Relaxed structures: Cd3ZnS4

In Cd3ZnS4, every Zn atom was replaced by Mg or Hg. Each began in the structure of Cd3ZnS4, and the atoms and the lattice relaxed within its symmetry.

Cd3ZnS4 (Amm2), relaxed in r2SCAN (our DFT code):
{"group": "Amm2", "cell": {"a": 4.055, "b": 8.146, "c": 11.546}, "sites": [["Cd", "2b", 0.5, 0, 0.9982], ["Cd", "4d", 0, 0.247, 0.7499], ["S", "2a", 0, 0, 0.1256], ["S", "2a", 0, 0, 0.6126], ["S", "4e", 0.5, 0.2367, 0.382], ["Zn", "2b", 0.5, 0, 0.4999]]}

Cd3ZnS4 (Amm2), relaxed in LDA (SIESTA):
{"group": "Amm2", "cell": {"a": 3.967, "b": 7.959, "c": 11.264}, "sites": [["Cd", "2b", 0.5, 0, 0.9977], ["Cd", "4d", 0, 0.2469, 0.7499], ["S", "2a", 0, 0, 0.1252], ["S", "2a", 0, 0, 0.6127], ["S", "4e", 0.5, 0.2366, 0.3817], ["Zn", "2b", 0.5, 0, 0.501]]}

Cd3MgS4 (Amm2), relaxed in r2SCAN (our DFT code):
{"group": "Amm2", "cell": {"a": 4.122, "b": 8.238, "c": 11.634}, "sites": [["Cd", "2b", 0.5, 0, 0.9988], ["Cd", "4d", 0, 0.248, 0.7501], ["Mg", "2b", 0.5, 0, 0.5011], ["S", "2a", 0, 0, 0.125], ["S", "2a", 0, 0, 0.6186], ["S", "4e", 0.5, 0.2432, 0.3782]]}

Cd3MgS4 (Amm2), relaxed in PBEsol (our DFT code):
{"group": "Amm2", "cell": {"a": 4.095, "b": 8.176, "c": 11.541}, "sites": [["Cd", "2b", 0.5, 0, 0.9989], ["Cd", "4d", 0, 0.2482, 0.7501], ["Mg", "2b", 0.5, 0, 0.5012], ["S", "2a", 0, 0, 0.1249], ["S", "2a", 0, 0, 0.6198], ["S", "4e", 0.5, 0.2444, 0.3775]]}

Cd3HgS4 (Amm2), relaxed in LDA (SIESTA):
{"group": "Amm2", "cell": {"a": 4.078, "b": 8.123, "c": 11.447}, "sites": [["Cd", "2b", 0.5, 0, 0.0001], ["Cd", "4d", 0, 0.2494, 0.2503], ["Hg", "2b", 0.5, 0, 0.5006], ["S", "2a", 0, 0, 0.1246], ["S", "2a", 0, 0, 0.6261], ["S", "4e", 0.5, 0.2489, 0.874]]}
